Monoclinic Ru5Ni2Pt from first principles

This crystal was modelled from Fe5Pt3 (C2/m) by replacing Fe by Ru, then replacing 66.7% of the Pt by Ni in an ordered pattern.

VASP relaxed the cell in r2SCAN, with PBE PAW potentials (Ni, Ru_pv, Pt), a 450 eV cutoff, Gaussian smearing of 0.1 eV. A copy was also relaxed with the machine-learned potential MACE-MPA-0.

Computing times, on virtual CPUs of a shared Intel Xeon server
Method | k-points | One run
r2SCAN (VASP) | 8×8×9 | not given
r2SCAN (GPAW) | 8×8×9 | 12 min on 8 CPUs
MACE-MPA-0 | n/a | under 1 s on 1 CPU
One run is the wall time to compute the 8-atom cell from scratch, at fixed geometry with those k-points, plus any analysis of its bands, orbitals and charges, which differs between methods.

The properties listed below are for a state with no moment on Ni. The density of states is a broadened average over interpolated bands, and can be 20% or more from the value at the Fermi level itself.

Method | Formation energy (eV/atom) | Volume per atom (Å³) | Bulk modulus (GPa) | Density of states within 0.4 eV of E_F (states/eV per atom)
r2SCAN | 0.147 | 13.11 | n/a | 1.22
MACE-MPA-0 | 0.131 | 13.45 | 277 | n/a

It has no band gap in r2SCAN, and the states at the Fermi level are mainly Ru d and Ni d.

At 0 K, MACE-MPA-0 finds no imaginary vibration in a supercell of 64 atoms. In r2SCAN it is unstable against its elements.

{"space_group": "Cm (No. 8)", "abc_angstrom": [9.226, 5.254, 4.61], "angles": [90, 110.19, 90], "sites": [["Ru", "2a", 0.0013, 0, 0.9953], ["Ru", "4b", 0.2496, 0.2599, 0.002], ["Ru", "4b", 0.4989, 0.2459, 0.4973], ["Ni", "2a", 0.5025, 0, 0.0016], ["Pt", "2a", 0.2475, 0, 0.4989], ["Ni", "2a", 0.7516, 0, 0.5056]]}